Relaxed structures: Hf2Ta2VC5

The amount of N in Hf2Ta2VC5 was varied, by putting it in place of one C atom (site 4 of 5) in cells of 30 and 10 atoms. In each cell the atoms and the lattice relaxed.

Hf2Ta2VC5 (R3m), relaxed in r2SCAN (VASP):
{"group": "R3m", "cell": {"a": 3.171, "c": 38.559}, "sites": [["C", "3a", 0, 0, 0.1034], ["C", "3a", 0, 0, 0.2994], ["C", "3a", 0, 0, 0.5026], ["C", "3a", 0, 0, 0.6992], ["C", "3a", 0, 0, 0.8958], ["Hf", "3a", 0, 0, 0.4011], ["Hf", "3a", 0, 0, 0.5966], ["Ta", "3a", 0, 0, 0.8039], ["Ta", "3a", 0, 0, 0.9993], ["V", "3a", 0, 0, 0.1987]]}

N substituting for C (site 4 of 5) in Hf2Ta2VC5 (R3m), 6.67% N, relaxed in PBEsol (VASP):
30
Lattice="-4.7209 -2.7256 0.0013 4.7211 -2.7259 -0.0007 1.571 0.907 12.762" pbc="T T T"
C 1.573 -4.539 1.234
C -0.004 -1.819 1.234
C 3.151 -1.82 1.234
Hf -0.001 -3.635 2.596
Hf -1.574 -0.909 2.596
Hf 1.574 -0.909 2.574
C -1.574 -2.726 3.967
C 1.572 -2.727 3.964
C 4.719 -2.726 3.963
Ta -3.146 -1.82 5.262
Ta -0.002 -1.818 5.26
Ta 3.145 -1.815 5.261
C 0 -3.635 6.498
C 3.146 -3.634 6.497
C 1.571 -0.91 6.495
V -1.578 -2.729 7.627
V 1.571 -2.722 7.607
V 0.001 -0.004 7.607
C -3.148 -1.819 8.771
C -0.002 -1.818 8.771
C 3.146 -1.817 8.77
Hf 0.002 -3.638 10.072
Hf 3.146 -3.631 10.071
Hf 1.569 -0.911 10.074
N -1.576 -2.727 11.44
C 1.571 -2.727 11.455
C -0.003 -0.001 11.455
Ta 1.545 -4.529 12.743
Ta 0.024 -1.804 12.742
Ta 3.145 -1.85 12.742

N substituting for C (site 4 of 5) in Hf2Ta2VC5 (R3m), 6.67% N, relaxed in r2SCAN (VASP):
30
Lattice="-4.7513 -2.7431 0.0013 4.7514 -2.7433 -0.0007 1.5811 0.9128 12.8378" pbc="T T T"
C 1.583 -4.567 1.243
C -0.004 -1.831 1.242
C 3.171 -1.832 1.242
Hf -0.001 -3.658 2.614
Hf -1.585 -0.915 2.614
Hf 1.583 -0.915 2.582
C -1.584 -2.743 3.985
C 1.582 -2.745 3.982
C 4.749 -2.744 3.981
Ta -3.165 -1.833 5.294
Ta -0.001 -1.83 5.291
Ta 3.165 -1.825 5.293
C 0 -3.659 6.521
C 3.167 -3.657 6.521
C 1.581 -0.916 6.518
V 1.579 -2.734 7.648
V 0.005 -0.008 7.648
V -1.592 -2.748 7.676
C -3.167 -1.832 8.841
C -0.003 -1.831 8.84
C 3.165 -1.827 8.839
Hf 0.004 -3.663 10.128
Hf 3.166 -3.652 10.127
Hf 1.577 -0.919 10.134
N -1.586 -2.745 11.508
C 1.581 -2.745 11.527
C -0.003 -0.001 11.527
Ta 1.544 -4.551 12.823
Ta 3.166 -1.874 12.823
Ta 0.034 -1.809 12.824

N substituting for C (site 4 of 5) in Hf2Ta2VC5 (R3m), 20% N, relaxed in PBEsol (VASP):
10
Lattice="3.1425 0 0 -1.5712 -2.7215 0 0 1.8143 -12.7159" pbc="T T T"
C 0 0 -11.501
Hf 1.571 0.907 -10.151
C 1.571 -0.907 -8.764
Ta 0 0 -7.466
C 0 -1.814 -6.237
V 1.571 -0.907 -5.117
C 0 0 -3.954
Hf 0 -1.814 -2.697
N 1.571 -0.907 -1.327
Ta 0 0 -0.007

N substituting for C (site 4 of 5) in Hf2Ta2VC5 (R3m), 20% N, relaxed in r2SCAN (VASP):
10
Lattice="3.162 0 0 -1.581 -2.7384 0 0 1.8256 -12.796" pbc="T T T"
Ta 1.581 -0.913 -12.79
C 0 0 -11.574
Hf 1.581 0.913 -10.216
C 1.581 -0.913 -8.823
Ta 0 0 -7.514
C 0 -1.826 -6.293
V 1.581 -0.913 -5.153
C 0 0 -3.959
Hf 0 -1.826 -2.721
N 1.581 -0.913 -1.335
